Crystal record: WRhAl (P3112)

This crystal was derived from WCuAl (P3112; itself made from WAl2 by substitution) by replacing Cu by Rh.

How was it computed?
Structure relaxed by r2SCAN in our DFT code. Relaxed separately: the hybrid HSE06 (our DFT code), PBEsol (our DFT code) and the hybrid HISS+SOC (our DFT code).

Computing times, on virtual CPUs of a shared AMD EPYC server
Method | k-points | One run
r2SCAN (our DFT code) | 7×7×5 | 52 s on 1 CPU
r2SCAN (VASP) | 7×7×5 | not given
PBEsol (our DFT code) | 7×7×5 | 27 s on 1 CPU
mBEEF (VASP) | 7×7×5 | not given
r2SCAN+D3(BJ)+SOC (our DFT code) | 7×7×5 | 1.7 min on 1 CPU
HSE06 (our DFT code) | 7×7×5 | 82 s on 4 CPUs
HISS+SOC (our DFT code) | 7×7×5 | 3.4 min on 16 CPUs
PBEsol+DMFT (w2dynamics) | 10×10×6 | not given
One run is the wall time to compute the 9-atom cell from scratch, at fixed geometry with those k-points, plus any analysis of its bands, orbitals and charges, which differs between methods. DMFT's k-points and times are for primitive cells, which can have fewer atoms, and one run covers its bands and all the iterations of its loop.

HSE06 tends to make a metal's bands too wide and its moments too large, so a GGA is often nearer to measurement. HISS+SOC tends to make a metal's bands too wide and its moments too large, so a GGA is often nearer to measurement. HISS is a doubly range-separated hybrid on PBE, with exact exchange only at middle range. The density of states is a broadened average over interpolated bands, and can be 20% or more from the value at the Fermi level itself.

Where are the atoms?
Trigonal, P3112 (No. 151), with a = 4.764 Å, c = 6.675 Å
Al 3b (0.2075, 0.4151, 0.167)
Rh 3b (0.2411, 0.1206, 1/2)
W 3b (0.5473, 0.0947, 0.167)

What does the calculation predict?
Property | Method and value
Formation energy (eV/atom) | r2SCAN gives −0.258, HSE06 gives −0.310, PBEsol gives −0.249
Volume per atom (Å³) | r2SCAN gives 14.58, HSE06 gives 14.46, PBEsol gives 14.43, HISS+SOC gives 14.35
Bulk modulus (GPa) | PBEsol gives 236
Density of states at E_F (states/eV per atom) | r2SCAN gives 0.53, HSE06 gives 0.42, PBEsol gives 0.58, HISS+SOC gives 0.39
Shear modulus (GPa) | PBEsol gives 57
Debye temperature from elasticity (K) | PBEsol gives 302
Highest phonon at Γ (cm⁻¹) | HSE06 gives 360, PBEsol gives 355

It has no band gap in r2SCAN, and the states at the Fermi level are mainly W d and Rh d. It has none in HSE06 or HISS+SOC either. Dynamical mean-field theory (PBEsol+DMFT in w2dynamics; U = 4.5 eV and J = 0.67 eV on Rh d) describes the paramagnet at 600 K. Such results depend on U and J. The paramagnet is a Fermi liquid. It has a mass enhancement of 1.0 and no large unscreened d moment.

What is known of its stability?
At 0 K, PBEsol finds an imaginary vibration in a supercell of 162 atoms, which may only come from too few k-points, though HSE06 finds no imaginary vibration at the zone centre.